Relaxed structures: Ti2O3

In Ti2O3, one Ti atom in 16 was replaced by Al or Ge. All runs used one cell of 40 atoms, in which the atoms and the lattice relaxed.

Al substituting for Ti in Ti2O3 (R-3c), 1 in 16, relaxed in r2SCAN:
{"group": "R3", "cell": {"a": 10.146, "c": 13.742}, "sites": [["Al", "3a", 0, 0, 0.3511], ["O", "9b", 0.0006, 0.8517, 0.2554], ["O", "9b", 0.0007, 0.3428, 0.2487], ["O", "9b", 0.0022, 0.6586, 0.7506], ["O", "9b", 0.0095, 0.8326, 0.5832], ["O", "9b", 0.0106, 0.1761, 0.0822], ["O", "9b", 0.1585, 0.0012, 0.7496], ["O", "9b", 0.1657, 0.6751, 0.5824], ["O", "9b", 0.1679, 0.0095, 0.4152], ["Ti", "3a", 0, 0, 0.1533], ["Ti", "3a", 0, 0, 0.6552], ["Ti", "3a", 0, 0, 0.844], ["Ti", "9b", 0.0022, 0.5006, 0.1544], ["Ti", "9b", 0.0025, 0.5028, 0.8448], ["Ti", "9b", 0.166, 0.3339, 0.6766], ["Ti", "9b", 0.1663, 0.3343, 0.989]]}

Al substituting for Ti in Ti2O3 (R-3c), 1 in 16, relaxed in PBEsol:
{"group": "R3", "cell": {"a": 10.048, "c": 13.838}, "sites": [["Al", "3a", 0, 0, 0.3506], ["O", "9b", 0.0003, 0.8506, 0.2555], ["O", "9b", 0.0006, 0.3441, 0.2486], ["O", "9b", 0.0019, 0.6574, 0.7505], ["O", "9b", 0.0112, 0.833, 0.5832], ["O", "9b", 0.0121, 0.1785, 0.0832], ["O", "9b", 0.1572, 0.0012, 0.7494], ["O", "9b", 0.1663, 0.6768, 0.5824], ["O", "9b", 0.1697, 0.0106, 0.4149], ["Ti", "3a", 0, 0, 0.1538], ["Ti", "3a", 0, 0, 0.6538], ["Ti", "3a", 0, 0, 0.8447], ["Ti", "9b", 0.0012, 0.4997, 0.6541], ["Ti", "9b", 0.0019, 0.5031, 0.846], ["Ti", "9b", 0.0024, 0.5004, 0.1532], ["Ti", "9b", 0.1658, 0.3343, 0.6781]]}

Al substituting for Ti in Ti2O3 (R-3c), 1 in 16, relaxed in HSE06:
{"group": "R3", "cell": {"a": 10.25, "c": 13.434}, "sites": [["Al", "3a", 0, 0, 0.3522], ["O", "9b", 0.0008, 0.3418, 0.2491], ["O", "9b", 0.001, 0.8532, 0.254], ["O", "9b", 0.0019, 0.6585, 0.7503], ["O", "9b", 0.0079, 0.8318, 0.5838], ["O", "9b", 0.0094, 0.173, 0.0807], ["O", "9b", 0.1589, 0.0009, 0.7496], ["O", "9b", 0.1648, 0.6742, 0.582], ["O", "9b", 0.1672, 0.0097, 0.4168], ["Ti", "3a", 0, 0, 0.1533], ["Ti", "3a", 0, 0, 0.6592], ["Ti", "3a", 0, 0, 0.8404], ["Ti", "9b", 0.0017, 0.5011, 0.1586], ["Ti", "9b", 0.0033, 0.5027, 0.8415], ["Ti", "9b", 0.1666, 0.3336, 0.6727], ["Ti", "9b", 0.168, 0.3369, 0.9926]]}

Ge substituting for Ti in Ti2O3 (R-3c), 1 in 16, relaxed in r2SCAN:
{"group": "R3", "cell": {"a": 10.239, "c": 13.805}, "sites": [["Ge", "3a", 0, 0, 0.3636], ["O", "9b", 0.0005, 0.3443, 0.2503], ["O", "9b", 0.0022, 0.1565, 0.7492], ["O", "9b", 0.0084, 0.1719, 0.0835], ["O", "9b", 0.0097, 0.8331, 0.5815], ["O", "9b", 0.0125, 0.6755, 0.0824], ["O", "9b", 0.1467, 0.4702, 0.0844], ["O", "9b", 0.1628, 0.1555, 0.2468], ["O", "9b", 0.1685, 0.6767, 0.5837], ["Ti", "3a", 0, 0, 0.1531], ["Ti", "3a", 0, 0, 0.6539], ["Ti", "3a", 0, 0, 0.8431], ["Ti", "9b", 0.0001, 0.5017, 0.3447], ["Ti", "9b", 0.0049, 0.5041, 0.846], ["Ti", "9b", 0.0053, 0.501, 0.6542], ["Ti", "9b", 0.1678, 0.3374, 0.4887]]}

Ge substituting for Ti in Ti2O3 (R-3c), 1 in 16, relaxed in PBEsol:
{"group": "R3", "cell": {"a": 10.142, "c": 13.882}, "sites": [["Ge", "3a", 0, 0, 0.3609], ["O", "9b", 0.0015, 0.3459, 0.2503], ["O", "9b", 0.0021, 0.1556, 0.7492], ["O", "9b", 0.0093, 0.1739, 0.0842], ["O", "9b", 0.011, 0.8329, 0.5819], ["O", "9b", 0.0141, 0.6767, 0.0822], ["O", "9b", 0.1477, 0.4706, 0.0844], ["O", "9b", 0.164, 0.1555, 0.2466], ["O", "9b", 0.1691, 0.6785, 0.5839], ["Ti", "3a", 0, 0, 0.153], ["Ti", "3a", 0, 0, 0.6527], ["Ti", "3a", 0, 0, 0.8439], ["Ti", "9b", 0.0042, 0.5039, 0.8469], ["Ti", "9b", 0.0069, 0.5014, 0.6532], ["Ti", "9b", 0.1652, 0.8318, 0.6793], ["Ti", "9b", 0.1682, 0.3375, 0.4876]]}

Ge substituting for Ti in Ti2O3 (R-3c), 1 in 16, relaxed in HSE06:
{"group": "R3", "cell": {"a": 10.396, "c": 13.411}, "sites": [["Ge", "3a", 0, 0, 0.3671], ["O", "9b", 0.0025, 0.1566, 0.7489], ["O", "9b", 0.0077, 0.1662, 0.0832], ["O", "9b", 0.0091, 0.8333, 0.5801], ["O", "9b", 0.011, 0.675, 0.0826], ["O", "9b", 0.0127, 0.3364, 0.5841], ["O", "9b", 0.1399, 0.4641, 0.0844], ["O", "9b", 0.1553, 0.15, 0.2481], ["O", "9b", 0.1674, 0.6753, 0.5834], ["Ti", "3a", 0, 0, 0.154], ["Ti", "3a", 0, 0, 0.658], ["Ti", "3a", 0, 0, 0.8388], ["Ti", "9b", 0.0016, 0.5029, 0.3397], ["Ti", "9b", 0.0037, 0.5006, 0.6587], ["Ti", "9b", 0.0064, 0.5044, 0.8413], ["Ti", "9b", 0.1674, 0.3371, 0.4928]]}
